Relaxed structures: Mg3Au2Zn

In Mg3Au2Zn, every Au atom was replaced by Cu or Ag. Each began in the structure of Mg3Au2Zn, and the atoms and the lattice relaxed within its symmetry.

Mg3Au2Zn (Cmmm), relaxed in r2SCAN:
{"group": "Cmmm", "cell": {"a": 4.605, "b": 13.874, "c": 3.269}, "sites": [["Au", "4j", 0, 0.161, 0.5], ["Mg", "2a", 0, 0, 0], ["Mg", "4i", 0, 0.3295, 0], ["Zn", "2c", 0, 0.5, 0.5]]}

Mg3Au2Zn (Cmmm), relaxed in PBEsol:
{"group": "Cmmm", "cell": {"a": 4.593, "b": 13.833, "c": 3.256}, "sites": [["Au", "4j", 0, 0.1616, 0.5], ["Mg", "2a", 0, 0, 0], ["Mg", "4i", 0, 0.3296, 0], ["Zn", "2c", 0, 0.5, 0.5]]}

Mg3Cu2Zn (Cmmm), relaxed in r2SCAN:
{"group": "Cmmm", "cell": {"a": 4.486, "b": 13.458, "c": 3.144}, "sites": [["Cu", "4j", 0, 0.1634, 0.5], ["Mg", "2a", 0, 0, 0], ["Mg", "4i", 0, 0.3278, 0], ["Zn", "2c", 0, 0.5, 0.5]]}

Mg3Cu2Zn (Cmmm), relaxed in PBEsol:
{"group": "Cmmm", "cell": {"a": 4.477, "b": 13.432, "c": 3.13}, "sites": [["Cu", "4j", 0, 0.1633, 0.5], ["Mg", "2a", 0, 0, 0], ["Mg", "4i", 0, 0.3276, 0], ["Zn", "2c", 0, 0.5, 0.5]]}

Mg3Ag2Zn (Cmmm), relaxed in PBEsol:
{"group": "Cmmm", "cell": {"a": 4.652, "b": 13.955, "c": 3.239}, "sites": [["Ag", "4j", 0, 0.1662, 0.5], ["Mg", "2a", 0, 0, 0], ["Mg", "4i", 0, 0.3337, 0], ["Zn", "2c", 0, 0.5, 0.5]]}

Mg3Cu2Zn (Cmmm), held on the lattice of Mg3Au2Zn, relaxed in r2SCAN:
{"group": "Cmmm", "cell": {"a": 4.604, "b": 13.872, "c": 3.27}, "sites": [["Cu", "4j", 0, 0.1633, 0.5], ["Mg", "2a", 0, 0, 0], ["Mg", "4i", 0, 0.3273, 0], ["Zn", "2c", 0, 0.5, 0.5]]}

Mg3Cu2Zn (Cmmm), held on the lattice of Mg3Au2Zn, relaxed in PBEsol:
{"group": "Cmmm", "cell": {"a": 4.593, "b": 13.832, "c": 3.256}, "sites": [["Cu", "4j", 0, 0.163, 0.5], ["Mg", "2a", 0, 0, 0], ["Mg", "4i", 0, 0.327, 0], ["Zn", "2c", 0, 0.5, 0.5]]}
